Relaxed structures: NaOH

One point defect at a time was put into NaOH: H vacancy; O vacancy; Na vacancy. The perfect cell has 24 atoms. Its lattice was held, and the atoms relaxed.

A neutral H vacancy in NaOH (P21/m), 24-atom cell, spin-polarized, relaxed in r2SCAN (VASP):
23
Lattice="-4.694 -3.3656 3.2962 4.694 -3.3656 -3.2962 6.6121 0 3.1762" pbc="T T T"
Na 3.927 -2.524 -2.244
Na 6.369 -4.155 -1.137
O 4.175 -4.207 -0.512
H 3.275 -4.21 -0.164
H 2.341 -5.89 0.006
H 8.019 -2.524 0.07
H 2.428 -2.524 0.164
O 1.433 -5.89 0.337
O 7.105 -2.524 0.389
O 1.543 -2.524 0.551
Na 4.924 -2.524 1.032
Na 4.893 -5.89 1.101
Na -0.692 -2.524 1.111
Na 7.291 -4.141 2.072
Na 7.291 -0.908 2.072
Na 1.675 -4.259 2.16
O 5.096 -4.201 2.737
O 5.096 -0.847 2.737
O -0.519 -4.207 2.785
H -1.419 -4.204 3.132
H 4.262 -3.823 3.061
H 4.262 -1.225 3.061
O 2.571 -2.524 3.683

A neutral H vacancy in NaOH (P21/m), 24-atom cell, spin-polarized, relaxed in PBEsol (Quantum ESPRESSO):
23
Lattice="-4.6919 -3.3802 3.2743 4.6919 -3.3802 -3.2743 6.6832 0 3.2605" pbc="T T T"
Na 3.912 -2.535 -2.205
Na 6.414 -4.186 -1.083
O 4.181 -4.228 -0.447
H 3.252 -4.234 -0.123
H 2.398 -5.915 0.007
H 8.075 -2.535 0.131
H 2.492 -2.535 0.174
O 1.462 -5.915 0.314
O 7.135 -2.535 0.432
O 1.579 -2.535 0.544
Na -0.704 -2.535 1.123
Na 4.942 -2.535 1.111
Na 4.942 -5.915 1.168
Na 7.367 -4.165 2.122
Na 7.367 -0.906 2.122
Na 1.722 -4.265 2.191
O -0.511 -4.222 2.828
O 5.129 -4.226 2.837
O 5.129 -0.845 2.837
H 4.288 -3.789 3.14
H 4.288 -1.281 3.14
H -1.44 -4.217 3.151
O 2.722 -2.535 3.693

A neutral O vacancy in NaOH (P21/m), 24-atom cell, relaxed in r2SCAN (VASP):
23
Lattice="-4.694 -3.3656 3.2962 4.694 -3.3656 -3.2962 6.6121 0 3.1762" pbc="T T T"
H 4.022 -4.207 -0.497
H 2.314 -5.533 0.138
H 2.314 -2.881 0.138
H 7.985 -2.528 0.054
O 7.087 -2.528 0.408
O 1.471 -5.888 0.46
O 1.471 -2.526 0.46
Na 4.896 -5.923 1.052
Na -0.73 -5.842 1.091
Na -0.73 -2.573 1.091
Na 4.896 -2.491 1.052
Na 7.251 -4.207 2.087
Na 1.736 -0.841 2.092
Na 1.627 -4.207 2.175
O 5.05 -4.207 2.705
O -0.542 -4.207 2.796
O 5.116 -0.841 2.771
H 4.149 -4.207 3.049
H -1.456 -4.207 3.114
H 4.245 -0.841 3.188
H 3.291 -2.52 3.35
O 2.393 -2.52 3.704
Na 2.649 -4.207 5.422

A neutral O vacancy in NaOH (P21/m), 24-atom cell, relaxed in PBEsol (Quantum ESPRESSO):
23
Lattice="-4.6919 -3.3802 3.2743 4.6919 -3.3802 -3.2743 6.6832 0 3.2605" pbc="T T T"
Na 3.95 -2.485 -2.159
H 3.971 -4.225 -0.394
H 8.086 -2.534 0.132
H 2.35 -5.534 0.15
H 2.35 -2.917 0.15
O 1.488 -5.921 0.441
O 1.488 -2.529 0.441
O 7.151 -2.541 0.44
Na 4.938 -5.953 1.125
Na -0.742 -2.585 1.115
Na 4.938 -2.497 1.125
Na 1.782 -0.845 2.093
Na 1.672 -4.225 2.174
Na 7.332 -4.225 2.153
O -0.511 -4.225 2.843
O 5.095 -4.225 2.799
O 5.165 -0.845 2.88
H -1.454 -4.225 3.133
H 4.16 -4.225 3.108
H 4.25 -0.845 3.243
H 3.394 -2.536 3.406
O 2.459 -2.529 3.715
Na 2.717 -4.225 5.464
